Relaxed structures: FePtGeSi

In FePtGeSi, every Fe atom was replaced by Mn, Co or Ru. Each began in the structure of FePtGeSi, and the atoms and the lattice relaxed within its symmetry.

FePtGeSi (P21), relaxed in PBEsol (VASP) (doubtful):
{"group": "P2_1", "cell": {"a": 4.614, "b": 4.585, "c": 5.107, "beta": 91.78}, "sites": [["Fe", "2a", 0.3703, 0.139, 0.3768], ["Ge", "2a", 0.1104, 0.8341, 0.6495], ["Pt", "2a", 0.1497, 0.3678, 0.8882], ["Si", "2a", 0.3964, 0.6591, 0.2121]]}

MnPtGeSi (P21), spin-polarized, relaxed in PBEsol (VASP):
{"group": "P2_1", "cell": {"a": 4.639, "b": 4.646, "c": 5.096, "beta": 91.37}, "sites": [["Ge", "2a", 0.1044, 0.8345, 0.6493], ["Mn", "2a", 0.3757, 0.1404, 0.3799], ["Pt", "2a", 0.1446, 0.3655, 0.8845], ["Si", "2a", 0.3958, 0.6596, 0.2014]]}

RuPtGeSi (P21), relaxed in PBE (GPAW) (doubtful):
{"group": "P2_1", "cell": {"a": 4.749, "b": 5.094, "c": 5.158, "beta": 92.23}, "sites": [["Ge", "2a", 0.1009, 0.8024, 0.6336], ["Pt", "2a", 0.1413, 0.417, 0.9438], ["Ru", "2a", 0.3722, 0.1015, 0.3748], ["Si", "2a", 0.4526, 0.6791, 0.189]]}

RuPtGeSi (P21), relaxed in PBEsol (VASP):
{"group": "P2_1", "cell": {"a": 4.681, "b": 5.05, "c": 5.062, "beta": 92.52}, "sites": [["Ge", "2a", 0.1015, 0.804, 0.63], ["Pt", "2a", 0.1332, 0.4139, 0.9412], ["Ru", "2a", 0.3764, 0.1039, 0.3708], ["Si", "2a", 0.4537, 0.6781, 0.1826]]}

RuPtGeSi (P21), held on the lattice of FePtGeSi, relaxed in PBE (GPAW):
{"group": "P2_1", "cell": {"a": 4.722, "b": 4.638, "c": 5.174, "beta": 91.28}, "sites": [["Ge", "2a", 0.1098, 0.8414, 0.6609], ["Pt", "2a", 0.1347, 0.3567, 0.876], ["Ru", "2a", 0.376, 0.1453, 0.3575], ["Si", "2a", 0.4003, 0.6565, 0.192]]}

RuPtGeSi (P21), held on the lattice of FePtGeSi, relaxed in PBEsol (VASP):
{"group": "P2_1", "cell": {"a": 4.612, "b": 4.585, "c": 5.109, "beta": 91.8}, "sites": [["Ge", "2a", 0.105, 0.8458, 0.6498], ["Pt", "2a", 0.1042, 0.3452, 0.864], ["Ru", "2a", 0.3931, 0.1532, 0.338], ["Si", "2a", 0.4129, 0.6558, 0.17]]}
